TlGaSTe (Fmmm)

This crystal was derived from InGaSTe (Fmmm; itself made from InTe by substitution) by replacing In by Tl.

Method
Structure relaxed by r2SCAN in the program VASP. Relaxed separately: PBEsol (GPAW) and the machine-learned potential SevenNet-0.

Computing times, on virtual CPUs of a shared Intel Xeon server
Method | k-points | One run
r2SCAN (VASP) | 7×7×7 | not given
r2SCAN (GPAW) | 7×7×7 | 7.6 min on 8 CPUs
PBEsol (GPAW) | 7×7×7 | 2.6 min on 4 CPUs
HSE06 (VASP) | 4×4×4 | not given
SevenNet-0 | n/a | under 1 s on 1 CPU
One run is the wall time to compute the 8-atom cell from scratch, at fixed geometry with those k-points, plus any analysis of its bands, orbitals and charges, which differs between methods.

A machine-learned potential finds that this structure, once disturbed, distorts and gains at least 296 meV per atom. The formation energy's elemental references include the S8 molecule. The density of states is a broadened average over interpolated bands, and can be 20% or more from the value at the Fermi level itself.

Structure
The crystal is orthorhombic (Fmmm). Its primitive cell in POSCAR format:
TlGaSTe
1.0
0 5.2789 5.779
3.5819 0 5.779
3.5819 5.2789 0
S Ga Tl Te
2 2 2 2
Direct
0.1844 0.8156 0.1844
0.8156 0.1844 0.8156
0.75 0.75 0.75
0.25 0.25 0.25
0.2398 0.7602 0.7602
0.7602 0.2398 0.2398
0.6943 0.6943 0.3057
0.3057 0.3057 0.6943

Properties
Property | Method and value
Formation energy (eV/atom) | r2SCAN gives −0.042, PBEsol gives −0.048, SevenNet-0 gives −0.026
Volume per atom (Å³) | r2SCAN gives 27.32, PBEsol gives 24.65, SevenNet-0 gives 28.25
Density of states at E_F (states/eV per atom) | r2SCAN gives 0.20, PBEsol gives 0.24

It has no band gap in r2SCAN. Local-orbital optB88-vdW in the program CP2K disagrees on the formation energy, giving −0.171 eV/atom.

Stability
At 0 K, SevenNet-0 finds it unstable, with imaginary vibration at the zone centre (down to 99i cm⁻¹).